Relaxed structures: Mo2CoB2

Biaxial strain was applied to Mo2CoB2 in the (001) plane. Positive strain is tensile. The atoms and the rest of the lattice relaxed, so that the only stress is the imposed one.

Mo2CoB2 (Immm), relaxed in BEEF-vdW (VASP):
{"group": "Immm", "cell": {"a": 3.172, "b": 4.571, "c": 7.115}, "sites": [["B", "4g", 0, 0.2965, 0], ["Co", "2b", 0, 0.5, 0.5], ["Mo", "4i", 0, 0, 0.2994]]}

Mo2CoB2 (Immm), relaxed in HSE06 (our DFT code):
{"group": "Immm", "cell": {"a": 3.135, "b": 4.513, "c": 7.048}, "sites": [["B", "4g", 0, 0.2937, 0], ["Co", "2b", 0, 0.5, 0.5], ["Mo", "4i", 0, 0, 0.2993]]}

Mo2CoB2 (Immm), relaxed in HISS (our DFT code):
{"group": "Immm", "cell": {"a": 3.12, "b": 4.496, "c": 7.019}, "sites": [["B", "4g", 0, 0.2937, 0], ["Co", "2b", 0, 0.5, 0.5], ["Mo", "4i", 0, 0, 0.2989]]}

Mo2CoB2 (Immm), -0.5% biaxial strain in the (001) plane, relaxed in r2SCAN (our DFT code):
{"group": "Immm", "cell": {"a": 3.139, "b": 4.515, "c": 7.101}, "sites": [["B", "4g", 0, 0.2944, 0], ["Co", "2b", 0, 0.5, 0.5], ["Mo", "4i", 0, 0, 0.2993]]}

Mo2CoB2 (Immm), -0.5% biaxial strain in the (001) plane, relaxed in PBEsol (our DFT code):
{"group": "Immm", "cell": {"a": 3.13, "b": 4.496, "c": 7.071}, "sites": [["B", "4g", 0, 0.294, 0], ["Co", "2b", 0, 0.5, 0.5], ["Mo", "4i", 0, 0, 0.2993]]}

Mo2CoB2 (Immm), -0.5% biaxial strain in the (001) plane, relaxed in HISS (our DFT code):
{"group": "Immm", "cell": {"a": 3.104, "b": 4.473, "c": 7.042}, "sites": [["B", "4g", 0, 0.2937, 0], ["Co", "2b", 0, 0.5, 0.5], ["Mo", "4i", 0, 0, 0.2989]]}

Mo2CoB2 (Immm), +0.5% biaxial strain in the (001) plane, relaxed in r2SCAN (our DFT code):
{"group": "Immm", "cell": {"a": 3.171, "b": 4.56, "c": 7.055}, "sites": [["B", "4g", 0, 0.2943, 0], ["Co", "2b", 0, 0.5, 0.5], ["Mo", "4i", 0, 0, 0.2993]]}

Mo2CoB2 (Immm), +0.5% biaxial strain in the (001) plane, relaxed in PBEsol (our DFT code):
{"group": "Immm", "cell": {"a": 3.161, "b": 4.541, "c": 7.024}, "sites": [["B", "4g", 0, 0.2939, 0], ["Co", "2b", 0, 0.5, 0.5], ["Mo", "4i", 0, 0, 0.2993]]}

Mo2CoB2 (Immm), +0.5% biaxial strain in the (001) plane, relaxed in HISS (our DFT code):
{"group": "Immm", "cell": {"a": 3.135, "b": 4.518, "c": 6.996}, "sites": [["B", "4g", 0, 0.2937, 0], ["Co", "2b", 0, 0.5, 0.5], ["Mo", "4i", 0, 0, 0.2989]]}

Mo2CoB2 (Immm), +1% biaxial strain in the (001) plane, relaxed in r2SCAN (our DFT code):
{"group": "Immm", "cell": {"a": 3.186, "b": 4.583, "c": 7.032}, "sites": [["B", "4g", 0, 0.2943, 0], ["Co", "2b", 0, 0.5, 0.5], ["Mo", "4i", 0, 0, 0.2992]]}

Mo2CoB2 (Immm), +1% biaxial strain in the (001) plane, relaxed in PBEsol (our DFT code):
{"group": "Immm", "cell": {"a": 3.177, "b": 4.564, "c": 7.001}, "sites": [["B", "4g", 0, 0.2939, 0], ["Co", "2b", 0, 0.5, 0.5], ["Mo", "4i", 0, 0, 0.2992]]}

Mo2CoB2 (Immm), +1% biaxial strain in the (001) plane, relaxed in BEEF-vdW (VASP):
{"group": "Immm", "cell": {"a": 3.204, "b": 4.617, "c": 7.069}, "sites": [["B", "4g", 0, 0.2965, 0], ["Co", "2b", 0, 0.5, 0.5], ["Mo", "4i", 0, 0, 0.2993]]}

Mo2CoB2 (Immm), +1% biaxial strain in the (001) plane, relaxed in r2SCAN+rVV10 (our DFT code):
{"group": "Immm", "cell": {"a": 3.182, "b": 4.574, "c": 7.019}, "sites": [["B", "4g", 0, 0.294, 0], ["Co", "2b", 0, 0.5, 0.5], ["Mo", "4i", 0, 0, 0.299]]}

Mo2CoB2 (Immm), +1% biaxial strain in the (001) plane, relaxed in HSE06 (our DFT code):
{"group": "Immm", "cell": {"a": 3.166, "b": 4.558, "c": 7.002}, "sites": [["B", "4g", 0, 0.2937, 0], ["Co", "2b", 0, 0.5, 0.5], ["Mo", "4i", 0, 0, 0.2992]]}

Mo2CoB2 (Immm), +1% biaxial strain in the (001) plane, relaxed in HISS (our DFT code):
{"group": "Immm", "cell": {"a": 3.151, "b": 4.541, "c": 6.973}, "sites": [["B", "4g", 0, 0.2936, 0], ["Co", "2b", 0, 0.5, 0.5], ["Mo", "4i", 0, 0, 0.2989]]}

Mo2CoB2 (Immm), +1% biaxial strain in the (001) plane, other dimensions held, relaxed in r2SCAN (our DFT code):
{"group": "Immm", "cell": {"a": 3.186, "b": 4.583, "c": 7.078}, "sites": [["B", "4g", 0, 0.2945, 0], ["Co", "2b", 0, 0.5, 0.5], ["Mo", "4i", 0, 0, 0.2995]]}

Mo2CoB2 (Immm), +1% biaxial strain in the (001) plane, other dimensions held, relaxed in PBEsol (our DFT code):
{"group": "Immm", "cell": {"a": 3.177, "b": 4.564, "c": 7.048}, "sites": [["B", "4g", 0, 0.294, 0], ["Co", "2b", 0, 0.5, 0.5], ["Mo", "4i", 0, 0, 0.2995]]}

Mo2CoB2 (Immm), +1% biaxial strain in the (001) plane, other dimensions held, relaxed in HISS (our DFT code):
{"group": "Immm", "cell": {"a": 3.151, "b": 4.541, "c": 7.02}, "sites": [["B", "4g", 0, 0.2938, 0], ["Co", "2b", 0, 0.5, 0.5], ["Mo", "4i", 0, 0, 0.2992]]}
